Relaxed structures: PtNiSi2

In PtNiSi2, every Pt atom was replaced by Co, Pd or Ir. Each began in the structure of PtNiSi2, and the atoms and the lattice relaxed within its symmetry.

PtNiSi2 (Pmn21), relaxed in optB88-vdW (SIESTA):
{"group": "Pmn2_1", "cell": {"a": 3.532, "b": 5.466, "c": 5.892}, "sites": [["Ni", "2a", 0, 0.251, 0.6952], ["Pt", "2a", 0, 0.755, 0.8132], ["Si", "2a", 0, 0.4281, 0.0793], ["Si", "2a", 0, 0.9237, 0.4124]]}

CoNiSi2 (Pmn21), relaxed in optB88-vdW (SIESTA):
{"group": "Pmn2_1", "cell": {"a": 3.216, "b": 5.227, "c": 5.811}, "sites": [["Co", "2a", 0, 0.7545, 0.8052], ["Ni", "2a", 0, 0.2564, 0.6932], ["Si", "2a", 0, 0.4315, 0.075], ["Si", "2a", 0, 0.9372, 0.4265]]}

PdNiSi2 (Pmn21), relaxed in r2SCAN (VASP):
{"group": "Pmn2_1", "cell": {"a": 3.386, "b": 5.387, "c": 5.89}, "sites": [["Ni", "2a", 0, 0.2542, 0.6946], ["Pd", "2a", 0, 0.7591, 0.8137], ["Si", "2a", 0, 0.4302, 0.0725], ["Si", "2a", 0, 0.9182, 0.4192]]}

PdNiSi2 (Pmn21), relaxed in optB88-vdW (SIESTA):
{"group": "Pmn2_1", "cell": {"a": 3.413, "b": 5.497, "c": 5.98}, "sites": [["Ni", "2a", 0, 0.2544, 0.6946], ["Pd", "2a", 0, 0.7595, 0.8135], ["Si", "2a", 0, 0.4337, 0.0735], ["Si", "2a", 0, 0.9197, 0.4183]]}

IrNiSi2 (Pmn21), relaxed in r2SCAN (VASP):
{"group": "Pmn2_1", "cell": {"a": 3.449, "b": 5.23, "c": 5.889}, "sites": [["Ir", "2a", 0, 0.7546, 0.8041], ["Ni", "2a", 0, 0.2528, 0.699], ["Si", "2a", 0, 0.4298, 0.0785], ["Si", "2a", 0, 0.9302, 0.4185]]}

IrNiSi2 (Pmn21), relaxed in PBEsol (VASP):
{"group": "Pmn2_1", "cell": {"a": 3.449, "b": 5.215, "c": 5.85}, "sites": [["Ir", "2a", 0, 0.7567, 0.8057], ["Ni", "2a", 0, 0.2548, 0.6969], ["Si", "2a", 0, 0.4312, 0.0811], ["Si", "2a", 0, 0.9288, 0.4163]]}

IrNiSi2 (Pmn21), relaxed in optB88-vdW (SIESTA):
{"group": "Pmn2_1", "cell": {"a": 3.49, "b": 5.314, "c": 5.955}, "sites": [["Ir", "2a", 0, 0.7538, 0.8044], ["Ni", "2a", 0, 0.2522, 0.698], ["Si", "2a", 0, 0.4329, 0.0809], ["Si", "2a", 0, 0.9309, 0.4167]]}

CoNiSi2 (Pmn21), held on the lattice of PtNiSi2, relaxed in r2SCAN (VASP):
{"group": "Pmn2_1", "cell": {"a": 3.496, "b": 5.363, "c": 5.802}, "sites": [["Co", "2a", 0, 0.75, 0.7989], ["Ni", "2a", 0, 0.2518, 0.6981], ["Si", "2a", 0, 0.432, 0.0803], ["Si", "2a", 0, 0.9378, 0.4228]]}

CoNiSi2 (Pmn21), held on the lattice of PtNiSi2, relaxed in optB88-vdW (SIESTA):
{"group": "Pmn2_1", "cell": {"a": 3.532, "b": 5.466, "c": 5.893}, "sites": [["Co", "2a", 0, 0.7496, 0.7992], ["Ni", "2a", 0, 0.2517, 0.6981], ["Si", "2a", 0, 0.4371, 0.0827], ["Si", "2a", 0, 0.9422, 0.42]]}
